Relaxed structures: Y2GaSi2

In Y2GaSi2, one Ga atom in 6 was replaced by Cu, Zn or Sn. All runs used one cell of 30 atoms, in which the atoms and the lattice relaxed.

Y2GaSi2 (P4/mbm), relaxed in r2SCAN+rVV10:
{"group": "P4/mbm", "cell": {"a": 6.94, "c": 4.229}, "sites": [["Ga", "2b", 0, 0, 0.5], ["Si", "4h", 0.1195, 0.3805, 0.5], ["Y", "4g", 0.1799, 0.6799, 0]]}

Y2GaSi2 (P4/mbm), relaxed in HISS:
{"group": "P4/mbm", "cell": {"a": 6.937, "c": 4.224}, "sites": [["Ga", "2b", 0, 0, 0.5], ["Si", "4h", 0.1192, 0.3808, 0.5], ["Y", "4g", 0.1797, 0.6797, 0]]}

Y2GaSi2 (P4/mbm), relaxed in HSE06:
{"group": "P4/mbm", "cell": {"a": 6.96, "c": 4.225}, "sites": [["Ga", "2b", 0, 0, 0.5], ["Si", "4h", 0.1193, 0.3807, 0.5], ["Y", "4g", 0.1798, 0.6798, 0]]}

Cu substituting for Ga in Y2GaSi2 (P4/mbm), 1 in 6, relaxed in r2SCAN:
{"group": "P4/m", "cell": {"a": 6.906, "c": 12.776}, "sites": [["Cu", "1a", 0, 0, 0], ["Ga", "1c", 0.5, 0.5, 0], ["Ga", "2g", 0, 0, 0.3275], ["Ga", "2h", 0.5, 0.5, 0.3339], ["Si", "4j", 0.1107, 0.3677, 0], ["Si", "8l", 0.1201, 0.3798, 0.3337], ["Y", "4k", 0.1791, 0.6801, 0.5], ["Y", "8l", 0.1806, 0.6764, 0.1671]]}

Cu substituting for Ga in Y2GaSi2 (P4/mbm), 1 in 6, relaxed in PBEsol:
{"group": "P4/m", "cell": {"a": 6.811, "c": 12.686}, "sites": [["Cu", "1a", 0, 0, 0], ["Ga", "1c", 0.5, 0.5, 0], ["Ga", "2g", 0, 0, 0.3278], ["Ga", "2h", 0.5, 0.5, 0.3343], ["Si", "4j", 0.1123, 0.3651, 0], ["Si", "8l", 0.1219, 0.3777, 0.3337], ["Y", "4k", 0.1783, 0.6792, 0.5], ["Y", "8l", 0.1795, 0.6754, 0.1672]]}

Cu substituting for Ga in Y2GaSi2 (P4/mbm), 1 in 6, relaxed in r2SCAN+rVV10:
{"group": "P4/m", "cell": {"a": 6.876, "c": 12.76}, "sites": [["Cu", "1a", 0, 0, 0], ["Ga", "1c", 0.5, 0.5, 0], ["Ga", "2g", 0, 0, 0.3274], ["Ga", "2h", 0.5, 0.5, 0.3339], ["Si", "4j", 0.1111, 0.3672, 0], ["Si", "8l", 0.1205, 0.3793, 0.3337], ["Y", "4k", 0.179, 0.6799, 0.5], ["Y", "8l", 0.1805, 0.6762, 0.1671]]}

Cu substituting for Ga in Y2GaSi2 (P4/mbm), 1 in 6, relaxed in HISS:
{"group": "P4/m", "cell": {"a": 6.883, "c": 12.723}, "sites": [["Cu", "1a", 0, 0, 0], ["Ga", "1c", 0.5, 0.5, 0], ["Ga", "2g", 0, 0, 0.3261], ["Ga", "2h", 0.5, 0.5, 0.3332], ["Si", "4j", 0.1135, 0.3712, 0], ["Si", "8l", 0.1204, 0.3799, 0.3338], ["Y", "4k", 0.1786, 0.6798, 0.5], ["Y", "8l", 0.1803, 0.6763, 0.1673]]}

Cu substituting for Ga in Y2GaSi2 (P4/mbm), 1 in 6, relaxed in HSE06:
{"group": "P4/m", "cell": {"a": 6.903, "c": 12.728}, "sites": [["Cu", "1a", 0, 0, 0], ["Ga", "1c", 0.5, 0.5, 0], ["Ga", "2g", 0, 0, 0.3263], ["Ga", "2h", 0.5, 0.5, 0.3334], ["Si", "4j", 0.1129, 0.3701, 0], ["Si", "8l", 0.1205, 0.3796, 0.3337], ["Y", "4k", 0.1787, 0.6798, 0.5], ["Y", "8l", 0.1803, 0.6763, 0.1672]]}

Zn substituting for Ga in Y2GaSi2 (P4/mbm), 1 in 6, relaxed in r2SCAN:
{"group": "P4/m", "cell": {"a": 6.941, "c": 12.738}, "sites": [["Ga", "1c", 0.5, 0.5, 0], ["Ga", "2g", 0, 0, 0.3307], ["Ga", "2h", 0.5, 0.5, 0.3346], ["Si", "4j", 0.1155, 0.375, 0], ["Si", "8l", 0.1195, 0.3804, 0.3335], ["Y", "4k", 0.1793, 0.6805, 0.5], ["Y", "8l", 0.1811, 0.6775, 0.1674], ["Zn", "1a", 0, 0, 0]]}

Zn substituting for Ga in Y2GaSi2 (P4/mbm), 1 in 6, relaxed in PBEsol:
{"group": "P4/m", "cell": {"a": 6.845, "c": 12.644}, "sites": [["Ga", "1c", 0.5, 0.5, 0], ["Ga", "2g", 0, 0, 0.3306], ["Ga", "2h", 0.5, 0.5, 0.3343], ["Si", "4j", 0.1176, 0.3731, 0], ["Si", "8l", 0.1214, 0.3782, 0.3335], ["Y", "4k", 0.1785, 0.6794, 0.5], ["Y", "8l", 0.1801, 0.6766, 0.1673], ["Zn", "1a", 0, 0, 0]]}

Zn substituting for Ga in Y2GaSi2 (P4/mbm), 1 in 6, relaxed in r2SCAN+rVV10:
{"group": "P4/m", "cell": {"a": 6.91, "c": 12.722}, "sites": [["Ga", "1c", 0.5, 0.5, 0], ["Ga", "2g", 0, 0, 0.3308], ["Ga", "2h", 0.5, 0.5, 0.3346], ["Si", "4j", 0.116, 0.3745, 0], ["Si", "8l", 0.12, 0.3798, 0.3335], ["Y", "4k", 0.1792, 0.6803, 0.5], ["Y", "8l", 0.1809, 0.6774, 0.1674], ["Zn", "1a", 0, 0, 0]]}

Zn substituting for Ga in Y2GaSi2 (P4/mbm), 1 in 6, relaxed in HISS:
{"group": "P4/m", "cell": {"a": 6.907, "c": 12.706}, "sites": [["Ga", "1c", 0.5, 0.5, 0], ["Ga", "2g", 0, 0, 0.3305], ["Ga", "2h", 0.5, 0.5, 0.3348], ["Si", "4j", 0.1167, 0.3757, 0], ["Si", "8l", 0.12, 0.3802, 0.3336], ["Y", "4k", 0.1787, 0.6804, 0.5], ["Y", "8l", 0.1808, 0.677, 0.1677], ["Zn", "1a", 0, 0, 0]]}

Zn substituting for Ga in Y2GaSi2 (P4/mbm), 1 in 6, relaxed in HSE06:
{"group": "P4/m", "cell": {"a": 6.929, "c": 12.707}, "sites": [["Ga", "1c", 0.5, 0.5, 0], ["Ga", "2g", 0, 0, 0.3305], ["Ga", "2h", 0.5, 0.5, 0.3348], ["Si", "4j", 0.1167, 0.3754, 0], ["Si", "8l", 0.1201, 0.38, 0.3336], ["Y", "4k", 0.1788, 0.6804, 0.5], ["Y", "8l", 0.1809, 0.6771, 0.1676], ["Zn", "1a", 0, 0, 0]]}

Sn substituting for Ga in Y2GaSi2 (P4/mbm), 1 in 6, relaxed in r2SCAN:
{"group": "P4/m", "cell": {"a": 7.015, "c": 12.696}, "sites": [["Ga", "1c", 0.5, 0.5, 0], ["Ga", "2g", 0, 0, 0.3347], ["Ga", "2h", 0.5, 0.5, 0.3341], ["Si", "4j", 0.1264, 0.3903, 0], ["Si", "8l", 0.1183, 0.3808, 0.3338], ["Sn", "1a", 0, 0, 0], ["Y", "4k", 0.1805, 0.6802, 0.5], ["Y", "8l", 0.1814, 0.6789, 0.168]]}

Sn substituting for Ga in Y2GaSi2 (P4/mbm), 1 in 6, relaxed in PBEsol:
{"group": "P4/m", "cell": {"a": 6.928, "c": 12.588}, "sites": [["Ga", "1c", 0.5, 0.5, 0], ["Ga", "2g", 0, 0, 0.3345], ["Ga", "2h", 0.5, 0.5, 0.334], ["Si", "4j", 0.1282, 0.3894, 0], ["Si", "8l", 0.12, 0.3794, 0.3338], ["Sn", "1a", 0, 0, 0], ["Y", "4k", 0.1798, 0.6795, 0.5], ["Y", "8l", 0.1806, 0.6784, 0.1679]]}

Sn substituting for Ga in Y2GaSi2 (P4/mbm), 1 in 6, relaxed in r2SCAN+rVV10:
{"group": "P4/m", "cell": {"a": 6.986, "c": 12.676}, "sites": [["Ga", "1c", 0.5, 0.5, 0], ["Ga", "2g", 0, 0, 0.3347], ["Ga", "2h", 0.5, 0.5, 0.3341], ["Si", "4j", 0.1268, 0.3901, 0], ["Si", "8l", 0.1187, 0.3805, 0.3338], ["Sn", "1a", 0, 0, 0], ["Y", "4k", 0.1804, 0.6802, 0.5], ["Y", "8l", 0.1813, 0.6789, 0.168]]}

Sn substituting for Ga in Y2GaSi2 (P4/mbm), 1 in 6, relaxed in HISS:
{"group": "P4/m", "cell": {"a": 6.974, "c": 12.676}, "sites": [["Ga", "1c", 0.5, 0.5, 0], ["Ga", "2g", 0, 0, 0.3347], ["Ga", "2h", 0.5, 0.5, 0.3341], ["Si", "4j", 0.1262, 0.3896, 0], ["Si", "8l", 0.1185, 0.3806, 0.3337], ["Sn", "1a", 0, 0, 0], ["Y", "4k", 0.1801, 0.6799, 0.5], ["Y", "8l", 0.181, 0.6786, 0.1678]]}

Sn substituting for Ga in Y2GaSi2 (P4/mbm), 1 in 6, relaxed in HSE06:
{"group": "P4/m", "cell": {"a": 6.997, "c": 12.676}, "sites": [["Ga", "1c", 0.5, 0.5, 0], ["Ga", "2g", 0, 0, 0.3347], ["Ga", "2h", 0.5, 0.5, 0.3342], ["Si", "4j", 0.1265, 0.3896, 0], ["Si", "8l", 0.1187, 0.3805, 0.3338], ["Sn", "1a", 0, 0, 0], ["Y", "4k", 0.1802, 0.68, 0.5], ["Y", "8l", 0.181, 0.6787, 0.1678]]}
